Magnetic moments of LaCo3Ni2In (P63/mmc)

The starting structure is that of LaNi5In (P63/mmc), with the Ni on one of its sites replaced by Co.

VASP relaxed the atoms and the lattice in PBE, with PBE PAW potentials (Co, Ni_pv, In_d, La), a 520 eV cutoff, Gaussian smearing of 0.1 eV and 6×6×1 k-points along the computed cell's own vectors. The spins are collinear and spin–orbit coupling is left out, so no moment has an orbital part. An atom's moment is the part within a sphere round it, so the atoms' moments needn't add up to the cell's. In a test, such moments on V to Ni lay typically 0.2 to 0.4 μB from measured ordered moments. In a test, a search of spin orders like the one below ended with antiparallel spins for three in four known antiferromagnets, and with parallel ones for seven in eight ferromagnets.

Computing times, on virtual CPUs of a shared server
Method | k-points | Work | Runs | Total CPU time
PBE (VASP) | 6×6×1 | 1 cell of 28 atoms, relaxed | 4 | 19 h
A total includes any relaxation, mostly from another method's geometry, and further runs for band edges, spin states, other properties or references, whose cells and meshes can differ.

The PBE formation energy is against the pure elements, each relaxed by the same method, and has no fitted corrections. In a test on known compounds, such values lay typically 0.05 eV per atom from measured enthalpies, and over 0.18 in one case of ten. It doesn't show whether the crystal is stable against other compounds.

Property | Method and value
Net spin moment of the 28-atom cell | PBE gives 16.97 μB
Formation energy | PBE gives −0.161 eV/atom
Volume | PBE gives 15.21 Å³ per atom

In PBE the state given has parallel spins, and no gap or one of under 0.1 eV. Its spins started with sizes of 2.5 μB on Co and 1.5 μB on Ni. The crystal was first relaxed from a start with parallel spins, and two other patterns of signs were then tried at that geometry. The first state is the one given. The nearest other had antiparallel spins that cancel, and lay within 1 meV per atom of Co or Ni of it, above or below. So small a difference leaves the true order open. The relaxation kept the symmetry of the atoms and their starting spins. Any distortions of under 0.02 Å were then averaged out.

The crystal is hexagonal, P63/mmc (No. 194), with a = 4.917 Å, c = 20.342 Å. These and the sites are of the conventional cell, and the computed one has 28 atoms.

Element | Site | Position | Spin moment in PBE (μB)
Co | 12k | 0.1656, 0.3311, 0.1485 | 1.40
Ni | 4f | 1/3, 2/3, 0.0493 | 0.15
Ni | 2b | 0, 0, 1/4 | 0.20
Ni | 2c | 1/3, 2/3, 1/4 | 0.48
In | 4f | 2/3, 1/3, 0.0842 | −0.06
La | 2d | 2/3, 1/3, 1/4 | −0.14
La | 2a | 0, 0, 0 | −0.10